Relaxed structures: TiAl7

One point defect at a time was put into TiAl7: Al-on-Ti antisite; N interstitial. The perfect cell has 32 atoms. Its lattice was held, and the atoms relaxed.

TiAl7 (P2/m), relaxed in PBEsol:
{"group": "P2/m", "cell": {"a": 4.921, "b": 2.869, "c": 9.216, "beta": 98.86}, "sites": [["Al", "1b", 0, 0.5, 0], ["Al", "1d", 0.5, 0, 0], ["Al", "1h", 0.5, 0.5, 0.5], ["Al", "2m", 0.2459, 0, 0.2483], ["Al", "2n", 0.2489, 0.5, 0.7478], ["Ti", "1c", 0, 0, 0.5]]}

A neutral Al-on-Ti antisite in TiAl7 (P2/m), 32-atom cell, relaxed in r2SCAN:
{"group": "C2/m", "cell": {"a": 9.841, "b": 11.434, "c": 9.756, "beta": 111.06}, "sites": [["Al", "2a", 0, 0, 0], ["Al", "2b", 0, 0.5, 0], ["Al", "2c", 0, 0, 0.5], ["Al", "4g", 0, 0.2509, 0], ["Al", "4i", 0.2494, 0.5, 0.2471], ["Al", "4i", 0.2498, 0.5, 0.7509], ["Al", "8j", 0.0007, 0.3746, 0.7474], ["Al", "8j", 0.0011, 0.1258, 0.2478], ["Al", "8j", 0.2455, 0.372, 0.5], ["Al", "8j", 0.2487, 0.2475, 0.7523], ["Al", "8j", 0.25, 0.1253, 0.0013], ["Ti", "2d", 0, 0.5, 0.5], ["Ti", "4h", 0, 0.2403, 0.5]]}

A neutral Al-on-Ti antisite in TiAl7 (P2/m), 32-atom cell, relaxed in PBEsol:
{"group": "C2/m", "cell": {"a": 9.843, "b": 11.474, "c": 9.756, "beta": 111.04}, "sites": [["Al", "2a", 0, 0, 0], ["Al", "2b", 0, 0.5, 0], ["Al", "2c", 0, 0, 0.5], ["Al", "4g", 0, 0.2512, 0], ["Al", "4i", 0.2487, 0.5, 0.2464], ["Al", "4i", 0.2499, 0.5, 0.7502], ["Al", "8j", 0.0011, 0.3748, 0.7459], ["Al", "8j", 0.0013, 0.1261, 0.2487], ["Al", "8j", 0.245, 0.3719, 0.5], ["Al", "8j", 0.2482, 0.2468, 0.7518], ["Al", "8j", 0.25, 0.1253, 0.0017], ["Ti", "2d", 0, 0.5, 0.5], ["Ti", "4h", 0, 0.2403, 0.5]]}

A neutral N interstitial in TiAl7 (P2/m), 32-atom cell, relaxed in r2SCAN:
33
Lattice="-4.9199 5.7168 -0.0607 -4.9199 -5.7168 -0.0607 3.3935 0 9.1466" pbc="T T T"
Al -4.982 -4.244 -0.062
Al -7.417 0.06 -0.054
Al -2.497 -2.832 0.007
Al -4.978 -1.376 -0.023
Al -2.51 0.026 0.005
Al -4.947 1.473 -0.025
Al -2.51 2.919 0.005
Al -4.978 4.322 -0.023
Al -4.091 -2.745 2.212
Al -6.579 -1.381 2.243
Al -6.483 1.473 2.222
Al -4.091 5.69 2.212
Al -1.659 -1.391 2.304
Al -4.115 0.046 2.25
Al -1.649 1.473 2.294
Al -4.115 2.899 2.25
N -4.696 -4.244 3.247
Ti -5.718 0.035 4.512
Al -3.207 -4.244 4.593
Ti -0.798 -2.807 4.573
Al -3.237 -1.362 4.574
Ti -0.795 0.052 4.59
Al -3.246 1.473 4.552
Ti -0.795 2.893 4.59
Al -3.237 4.307 4.574
Al -4.873 -1.383 6.809
Al -4.869 1.473 6.791
Al -2.401 -2.79 6.863
Al 0.047 -1.389 6.869
Al 2.519 0.018 6.923
Al -2.393 0.053 6.863
Al 0.053 1.473 6.876
Al -2.393 2.892 6.863

A neutral N interstitial in TiAl7 (P2/m), 32-atom cell, relaxed in PBEsol:
33
Lattice="-4.9211 5.7372 -0.0594 -4.9211 -5.7372 -0.0594 3.3918 0 9.1476" pbc="T T T"
Al -7.419 0.061 -0.054
Al -4.986 -4.259 -0.05
Al -2.498 -2.843 0.006
Al -4.98 -1.381 -0.024
Al -2.515 0.022 0.002
Al -4.951 1.478 -0.025
Al -2.515 2.934 0.002
Al -4.98 4.337 -0.024
Al -4.093 -2.762 2.218
Al -6.493 1.478 2.242
Al -6.572 -1.388 2.259
Al -1.651 -1.393 2.318
Al -4.123 0.045 2.254
Al 0.828 -0.02 2.278
Al -1.656 1.478 2.3
Al -4.123 2.91 2.254
N -4.706 -4.259 3.281
Ti -5.718 0.038 4.519
Al -3.194 -4.259 4.608
Ti -0.797 -2.82 4.578
Al -3.239 -1.37 4.57
Ti -0.79 0.053 4.582
Al -3.247 1.478 4.552
Ti -0.79 2.902 4.582
Al -3.239 4.326 4.57
Al -4.878 -1.388 6.794
Al -4.875 1.478 6.781
Al -2.401 -2.798 6.865
Al 0.043 -1.393 6.853
Al 2.52 0.016 6.925
Al -2.392 0.054 6.856
Al 0.047 1.478 6.865
Al -2.392 2.901 6.856
